Tetragonal CdSn4Te5 from first principles

The starting structure is a calculated one from the Alexandria database (agm006089223).

Method
We optimised the atoms and lattice with plane-wave PBEsol in our DFT code, keeping the symmetry. For comparison we relaxed it with the machine-learned potential PET-OMAD-S.

Computing times, on virtual CPUs of a shared AMD EPYC server
Method | k-points | One run
PBEsol (our DFT code) | 6×6×6 | 65 s on 1 CPU
r2SCAN (VASP) | 6×6×6 | not given
MS1 (VASP) | 6×6×6 | not given
HSE06 (our DFT code) | 6×6×6 | 59 s on 12 CPUs
PET-OMAD-S | n/a | under 1 s on 1 CPU
One run is the wall time to compute the 10-atom cell from scratch, at fixed geometry with those k-points, plus any analysis of its bands, orbitals and charges, which differs between methods.

The density of states is a broadened average over interpolated bands, and can be 20% or more from the value at the Fermi level itself.

Structure
The crystal is tetragonal (I4/m). Its primitive cell in extended XYZ format, in Å:
10
Lattice="-4.9186 4.9186 3.1191 4.9186 -4.9186 3.1191 4.9186 4.9186 -3.1191" pbc="T T T"
Cd 0 0 6.097
Sn 2.944 0.968 2.978
Sn 5.887 1.974 -0.141
Sn 1.974 3.95 -0.141
Sn -0.968 2.944 2.978
Te 0 0 2.978
Te 2.883 0.95 -0.141
Te 0.95 6.955 -0.141
Te 2.036 3.968 2.978
Te 3.968 -2.036 2.978

Properties
Property | Method and value
Formation energy (eV/atom) | PBEsol gives −0.284, PET-OMAD-S gives −0.293
Volume per atom (Å³) | PBEsol gives 30.18, PET-OMAD-S gives 30.07
Bulk modulus (GPa) | PBEsol gives 48, PET-OMAD-S gives 43
Density of states at E_F (states/eV per atom) | PBEsol gives 0.13
Shear modulus (GPa) | PBEsol gives 24, PET-OMAD-S gives 20
Debye temperature from elasticity (K) | PBEsol gives 203, PET-OMAD-S gives 185
Highest phonon at Γ (cm⁻¹) | PBEsol gives 110, PET-OMAD-S gives 111

It has no band gap in PBEsol. It has none in HSE06 either.

Stability
At 0 K, PBEsol finds no imaginary vibration at the zone centre.